Relaxed structures: MgSn4Te5

In MgSn4Te5, one Sn atom in 12 (site 2 of 2) was replaced by In, Pb or Bi. All runs used one cell of 30 atoms, in which the atoms and the lattice relaxed.

MgSn4Te5 (C2/m), relaxed in PBEsol:
{"group": "C2/m", "cell": {"a": 7.615, "b": 4.415, "c": 18.107, "beta": 98.21}, "sites": [["Mg", "2a", 0, 0, 0], ["Sn", "4i", 0.1014, 0.5, 0.806], ["Sn", "4i", 0.2011, 0, 0.6023], ["Te", "2d", 0, 0.5, 0.5], ["Te", "4i", 0.0987, 0, 0.2952], ["Te", "4i", 0.1962, 0.5, 0.0888]]}

In substituting for Sn (site 2 of 2) in MgSn4Te5 (C2/m), 1 in 12, relaxed in PBEsol:
30
Lattice="-6.5853 -3.802 -0.0011 0.0035 -7.61 -0.0005 2.1975 1.2684 17.9773" pbc="T T T"
Mg -4.389 -7.609 -0.002
Te -2.193 -6.341 1.608
Te -4.386 -2.542 1.605
Te -0.003 -2.529 1.606
In -0.003 -5.076 3.446
Sn -2.196 -8.879 3.483
Sn -4.392 -5.075 3.483
Te -4.404 -7.618 5.301
Te 0.003 -7.608 5.305
Te -2.193 -3.806 5.305
Sn -2.199 -6.344 7.143
Sn -4.377 -2.538 7.137
Sn 0.005 -2.523 7.138
Te -4.388 -5.068 8.998
Te -0.001 -5.076 8.997
Te -2.192 -1.268 8.998
Sn -4.402 -7.616 10.813
Sn 0.003 -7.604 10.816
Sn -2.189 -3.807 10.816
Te -4.376 -10.138 12.681
Te -2.195 -6.342 12.682
Te 0.013 -2.532 12.682
Sn -2.187 -8.869 14.489
Sn -4.38 -5.071 14.489
Sn 0.005 -5.072 14.483
Te -4.382 -7.605 16.388
Te -2.187 -3.798 16.394
Te 0.009 0.002 16.395
Mg -4.386 -2.535 17.973
Mg 0.004 -2.533 17.974

Pb substituting for Sn (site 2 of 2) in MgSn4Te5 (C2/m), 1 in 12, relaxed in PBEsol:
30
Lattice="-6.6069 -3.8142 -0.0082 0.0112 -7.6479 -0.0041 2.2192 1.2812 17.9767" pbc="T T T"
Te -2.224 -6.39 1.557
Te -4.369 -2.564 1.558
Te 0.006 -2.512 1.561
Sn -2.193 -8.917 3.484
Sn -4.403 -5.09 3.484
Pb 0.006 -5.097 3.478
Te -4.36 -7.623 5.323
Te -2.227 -3.801 5.327
Te 0.006 -0.038 5.331
Sn -4.399 -10.175 7.164
Sn -2.177 -6.355 7.167
Sn 0.01 -2.557 7.172
Te -4.39 -5.089 8.983
Te 0.018 -5.096 9.01
Te -2.191 -1.269 8.987
Sn -4.388 -7.632 10.825
Sn -2.196 -3.812 10.833
Sn 0.005 0.003 10.838
Te -2.178 -6.363 12.659
Te -4.39 -2.535 12.659
Te 0.02 -2.545 12.663
Sn -4.386 -5.073 14.476
Sn 0.016 -5.09 14.483
Sn -2.182 -1.263 14.48
Te -2.18 -3.814 16.35
Te -4.379 -7.634 16.357
Te 0.017 0.007 16.354
Mg -4.377 -10.168 17.953
Mg -2.189 -6.366 17.958
Mg 0.031 -2.545 17.961

Bi substituting for Sn (site 2 of 2) in MgSn4Te5 (C2/m), 1 in 12, relaxed in PBEsol:
30
Lattice="-6.6031 -3.8189 -0.0049 0.0058 -7.6479 -0.005 2.2076 1.2849 17.9768" pbc="T T T"
Te -4.403 -10.193 1.574
Te -2.193 -6.371 1.573
Te 0 -2.557 1.582
Sn -4.403 -5.098 3.478
Bi -0.003 -5.104 3.504
Sn -2.205 -1.275 3.482
Te -4.395 -7.641 5.291
Te -2.205 -3.816 5.296
Te 0.001 -0.007 5.298
Sn -4.404 -10.182 7.188
Sn -2.184 -6.362 7.187
Sn 0.006 -2.559 7.194
Te -4.397 -5.088 8.969
Te 0.005 -5.094 8.98
Te -2.198 -1.267 8.973
Sn -4.388 -7.633 10.847
Sn -2.199 -3.811 10.854
Sn 0.005 0.002 10.858
Te -4.391 -10.18 12.647
Te -2.195 -6.363 12.653
Te 0.01 -2.539 12.655
Sn -4.386 -5.072 14.489
Sn 0.008 -5.089 14.497
Sn -2.18 -1.261 14.492
Te -4.391 -7.629 16.334
Te 0.013 -7.633 16.366
Te -2.191 -3.809 16.368
Mg -4.389 -10.158 17.942
Mg -2.21 -6.372 17.946
Mg 0.03 -2.549 17.948
